Relaxed structures: Mo3SeS5

In a sheet of Mo3SeS5, a fraction x of the Mo atoms was replaced by W. Every composition used one cell of 9 atoms with 3 of these sites, and the atoms and the in-plane lattice relaxed.

A sheet of Mo2WSeS5, relaxed in PBEsol (GPAW):
9
Lattice="5.4767 -0.0006 0 -2.7384 4.7436 0 0 0 16.2819" pbc="T T F"
S 3.651 -0.001 6.499
S 0.912 1.582 6.531
S -1.825 3.163 6.499
Mo 2.754 1.581 8.062
W -0.008 3.176 8.06
Mo 2.73 4.73 8.062
S -1.825 3.163 9.614
S 0.912 4.743 9.614
Se 0.914 1.579 9.781

A sheet of MoW2SeS5, relaxed in PBEsol (GPAW):
9
Lattice="5.4802 -0.0007 0 -2.7402 4.7459 0 0 0 16.2865" pbc="T T F"
S 3.653 0 6.499
S 0.914 1.583 6.53
S -1.826 3.164 6.499
W 2.756 1.582 8.063
W -0.008 3.177 8.063
Mo 2.733 4.732 8.065
S 3.653 0 9.619
S -1.826 3.163 9.619
Se 0.912 1.58 9.787

A sheet of W3SeS5, relaxed in PBEsol (GPAW):
9
Lattice="5.4814 -0.0003 0 -2.7405 4.7472 0 0 0 16.291" pbc="T T F"
S 3.654 0 6.497
S 0.914 1.582 6.528
S -1.827 3.165 6.497
W 2.756 1.582 8.066
W -0.007 3.178 8.066
W 2.733 4.734 8.066
S 3.654 0 9.625
S -1.827 3.165 9.625
Se 0.914 1.582 9.794
